Relaxed structures: Pb5Se4Te

Films of Pb5Se4Te were cut with (100) or (110) faces. Each has the bulk's composition, and bare surfaces. Indices refer to the conventional cell of the ordered crystal (C2/m). On the cubic axes of the simpler crystal in which Se and Te aren't told apart, (100) is of the type {211} and (110) is of the type {321}. The in-plane lattice was held at the bulk's, and all atoms relaxed.

The (100) surface of Pb5Se4Te (C2/m), 12.6 Å film, relaxed in PBEsol (VASP):
20
Lattice="10.6887 0 0 0 4.3637 0 0 0 24.4109" pbc="T T F"
Se 10.374 2.182 6.613
Pb 5.668 2.182 6.801
Pb 1.233 0 7.568
Se 7.124 0 7.839
Te 3.555 2.182 8.936
Pb 9.024 2.182 9.074
Se 0.03 0 10.267
Pb 5.332 0 10.352
Pb 1.85 2.182 11.669
Se 7.162 2.182 11.664
Se 3.513 0 12.747
Pb 8.825 0 12.742
Pb 5.343 2.182 14.059
Se 10.645 2.182 14.144
Pb 1.652 0 15.337
Te 7.121 0 15.475
Se 3.551 2.182 16.572
Pb 9.442 2.182 16.843
Pb 5.008 0 17.61
Se 0.301 0 17.797

The (110) surface of Pb5Se4Te (C2/m), 8.2 Å film, relaxed in PBEsol (VASP):
20
Lattice="7.5538 0.0001 0 -2.5183 9.4282 0 0 0 20.454" pbc="T T F"
Se 3.771 6.076 6.647
Pb 1.465 1.116 6.771
Se 0.009 8.109 7.446
Pb 4.855 3.659 7.539
Te 6.279 0.652 7.926
Pb 1.486 5.634 8.196
Pb 5.07 7.408 8.818
Se 2.52 2.717 8.905
Se -1.239 4.648 9.823
Pb 1.319 9.385 9.852
Pb -0.065 2.063 10.602
Se 2.493 6.8 10.631
Se -1.266 8.731 11.549
Pb 3.738 4.04 11.636
Pb -0.232 5.813 12.258
Te 5.047 1.367 12.528
Pb 3.953 7.789 12.915
Se 1.244 3.339 13.008
Pb 2.307 0.904 13.683
Se 5.036 5.372 13.807
